Relaxed structures: Mn2Fe

Films of Mn2Fe were cut with (001), (100) or (110) faces. Each has the bulk's composition, and bare surfaces. Indices refer to the conventional cell of the ordered crystal (C2/m). On the hexagonal axes of the simpler crystal in which Mn and Fe aren't told apart, (001) is of the type {10-11}, (100) is of the type {10-12} and (110) is of the type {21-31}. The in-plane lattice was held at the bulk's, and all atoms relaxed.

The (001) surface of Mn2Fe (C2/m), 11.2 Å film, relaxed in PBEsol:
12
Lattice="2.4384 0 0 -1.2192 4.453 0 0 0 22.6262" pbc="T T F"
Mn 1.219 3.636 6.593
Fe 1.219 1.244 6.846
Mn 0 2.576 8.386
Mn 0 0.184 8.614
Fe 1.219 1.576 10.236
Mn 0 3.594 10.524
Mn 0 0.584 12.102
Fe 1.219 2.601 12.391
Mn 0 3.994 14.012
Mn 0 1.601 14.24
Fe 1.219 2.933 15.78
Mn 1.219 0.541 16.033

The (100) surface of Mn2Fe (C2/m), 13.0 Å film, spin-polarized, relaxed in PBEsol (doubtful):
18
Lattice="2.4384 0 0 0 5.7683 0 0 0 24.9706" pbc="T T F"
Mn 1.219 1.45 6.553
Mn 1.219 4.837 6.991
Fe 0 2.975 7.931
Fe 0 0.623 8.424
Mn 1.219 4.554 9.33
Mn 1.219 2.205 9.827
Mn 0 0.329 10.826
Mn 0 3.757 11.316
Fe 1.219 1.911 12.24
Fe 1.219 5.324 12.731
Mn 0 3.479 13.655
Mn 0 1.138 14.145
Mn 1.219 5.03 15.143
Mn 1.219 2.682 15.64
Fe 0 0.845 16.546
Fe 0 4.26 17.039
Mn 1.219 2.399 17.98
Mn 1.219 0.017 18.417

The (110) surface of Mn2Fe (C2/m), 11.7 Å film, spin-polarized, relaxed in PBEsol (doubtful):
30
Lattice="5.7683 -0.0001 0 -1.0753 4.4899 0 0 0 24.0964" pbc="T T F"
Mn -0.039 1.07 6.485
Mn 3.131 1.732 6.655
Fe 2.983 4.025 7.306
Fe 0.655 4.377 7.474
Mn 1.399 2.238 8.104
Mn 4.818 2.658 8.117
Mn 5.637 0.454 8.869
Mn 3.259 0.933 9.009
Fe 2.994 3.258 9.631
Fe 0.634 3.737 9.788
Mn 1.413 1.569 10.428
Mn 4.821 2.045 10.53
Mn 4.554 4.302 11.194
Mn 3.278 0.275 11.33
Fe 2.994 2.604 11.978
Fe 0.624 3.066 12.119
Mn 1.415 0.906 12.766
Mn 4.832 1.368 12.902
Mn 4.565 3.625 13.567
Mn 2.205 4.101 13.668
Fe 2.984 1.934 14.309
Fe 0.623 2.413 14.466
Mn 1.434 0.247 15.087
Mn 4.824 0.726 15.227
Mn 4.568 3.012 15.98
Mn 2.218 3.433 15.992
Fe 2.962 1.293 16.622
Fe 0.635 1.645 16.79
Mn 0.487 3.939 17.441
Mn 4.732 0.111 17.611
